Relaxed structures: Ge3Si3C2

In Ge3Si3C2, every Si atom was replaced by Sn or Pb. Each began in the structure of Ge3Si3C2, and the atoms and the lattice relaxed within its symmetry.

Ge3Si3C2 (R3m), relaxed in PBE (VASP):
{"group": "R3m", "cell": {"a": 3.544, "c": 35.943}, "sites": [["C", "3a", 0, 0, 0.4332], ["C", "3a", 0, 0, 0.6934], ["Ge", "3a", 0, 0, 0.3772], ["Ge", "3a", 0, 0, 0.6379], ["Ge", "3a", 0, 0, 0.9396], ["Si", "3a", 0, 0, 0.1149], ["Si", "3a", 0, 0, 0.1805], ["Si", "3a", 0, 0, 0.8734]]}

Ge3Sn3C2 (R3m), relaxed in PBE (VASP):
{"group": "R3m", "cell": {"a": 3.465, "c": 47.494}, "sites": [["C", "3a", 0, 0, 0.4153], ["C", "3a", 0, 0, 0.6937], ["Ge", "3a", 0, 0, 0.3743], ["Ge", "3a", 0, 0, 0.6521], ["Ge", "3a", 0, 0, 0.9558], ["Sn", "3a", 0, 0, 0.1], ["Sn", "3a", 0, 0, 0.162], ["Sn", "3a", 0, 0, 0.8968]]}
